NdVO4 (I41/amd)

The starting structure is Materials Project mp-18812.

VASP relaxed the atoms and the lattice in PBE+U, with PBE PAW potentials (O, V_pv, Nd_3), a 520 eV cutoff, Gaussian smearing of 0.05 eV, U = 3.25 eV on V d and 5×5×5 k-points along the computed cell's own vectors. r2SCAN was run once at that geometry, with no U, from the same starting spins. The spins are collinear and spin–orbit coupling is left out, so no moment has an orbital part. An atom's moment is the part within a sphere round it, so the atoms' moments needn't add up to the cell's.

Computing times, on virtual CPUs of a shared server
Method | k-points | Work | Runs | Total CPU time
PBE+U (VASP) | 5×5×5 | 1 cell of 12 atoms, relaxed | 5 | 93 min
r2SCAN (VASP) | 5×5×5 | 1 cell of 12 atoms, fixed geometry | 1 | 15 min
A total includes any relaxation, mostly from another method's geometry, and further runs for band edges, spin states, other properties or references, whose cells and meshes can differ.

The 4f electrons of Nd are frozen in the core, as in Nd³⁺, so no computed moment includes theirs. By Hund's rules the free ion has 3.27 μB, from spin and orbit together, and a crystal's field can lower that. The PBE+U formation energy is against the pure elements, each relaxed by the same method but with no U on V. It includes the fitted corrections of Wang et al. (2021) that the Materials Project uses: −0.687 eV for each O and −1.700 eV for each V. In a test on known compounds, such values lay typically 0.05 eV per atom from measured enthalpies, and over 0.18 in one case of ten. It doesn't show whether the crystal is stable against other compounds.

Net spin moment of the 12-atom cell, without the 4f electrons of Nd: PBE+U gives 0.00 μB, r2SCAN gives 0.00 μB
Formation energy: PBE+U gives −3.181 eV/atom
Volume: PBE+U gives 14.98 Å³ per atom

In PBE+U the state given has no atom with a moment of 0.1 μB or more, and a gap at the computed k-points. Its spins started with sizes of 3 μB on V. The crystal was first relaxed from a start with parallel spins, and two other patterns of signs were then tried at that geometry. Both ended with much the same moments as the first. An order that wasn't tried may lie lower. The relaxation kept the symmetry of the atoms and their starting spins. Any distortions of under 0.02 Å were then averaged out.

The crystal is tetragonal, I41/amd (No. 141, origin choice 1), with a = 7.436 Å, c = 6.501 Å. These and the sites are of the conventional cell, and the computed one has 12 atoms.

Element | Site | Position | Spin moment in PBE+U, without the 4f electrons of Nd (μB) | Spin moment in r2SCAN, without the 4f electrons of Nd (μB)
O | 16h | 0.3198, 0, 0.0785 | 0.00 | 0.00
V | 4b | 0, 0, 1/2 | 0.00 | 0.00
Nd | 4a | 0, 0, 0 | 0.00 | 0.00

The measured lattice constant a is 7.33 Å (Milligan and Vernon, 1952; one of 2 reports), while PBE+U gives 7.436 Å. The measured lattice constant c is 6.43 Å (Milligan and Vernon, 1952; one of 2 reports), while PBE+U gives 6.501 Å.